Computed properties of Ba3Sr3O2Se4 (C2)

Ba3Sr3O2Se4 was modelled from Ba3SSe2 (Immm) by replacing 50% of the Ba by Sr in an ordered pattern, then replacing S by O.

How was it computed?
We optimised the atoms and lattice with plane-wave r2SCAN in our DFT code, keeping the symmetry. We then ran the hybrid HSE06 (our DFT code) on the result. For comparison we relaxed it with PBEsol (our DFT code).

Computing times, on virtual CPUs of a shared AMD EPYC server
Method | k-points | One run
r2SCAN (our DFT code) | 4×4×4 | 2.5 min on 1 CPU
PBEsol (our DFT code) | 4×4×4 | 76 s on 1 CPU
HSE06 (our DFT code) | 2×2×2 | 63 s on 1 CPU
HSE12 (VASP) | 2×2×2 | not given
One run is the wall time to compute the 12-atom cell from scratch, at fixed geometry with those k-points, plus any analysis of its bands, orbitals and charges, which differs between methods.

A machine-learned potential finds that this structure, once disturbed, distorts and gains at least 31 meV per atom.

Where are the atoms?
The crystal is monoclinic, C2 (No. 5), with a = 7.499 Å, b = 13.072 Å, c = 7.490 Å, β = 110.8°. Its sites are O 4c (0.231, 0.5003, 0.232); Se 4c (0.254, 0.1816, 0.243), 4c (0.247, 0.8239, 0.251); Ba 2a (0, 0.0009, 0), 2b (0, 0.5001, 1/2), 2b (0, 0.1364, 1/2); Sr 2b (0, 0.8483, 1/2), 2a (0, 0.3636, 0), 2a (0, 0.6391, 0).

What does the calculation predict?
Band gap (eV): r2SCAN gives 2.14, HSE06 gives 2.65, PBEsol gives 1.58
Formation energy (eV/atom): r2SCAN gives −2.357, PBEsol gives −2.114
Volume per atom (Å³): r2SCAN gives 28.60, PBEsol gives 27.51
Harmonic-mean electron mass (m_e): r2SCAN gives 0.598, PBEsol gives 0.582
Harmonic-mean hole mass (m_e): r2SCAN gives 0.55, PBEsol gives 0.48

In r2SCAN the gap is indirect; the valence edge is mainly Se p; the conduction edge is mainly Ba d and Sr d.

What is known of its stability?
At 0 K, r2SCAN finds it unstable, with imaginary vibration at the zone centre (down to 99i cm⁻¹).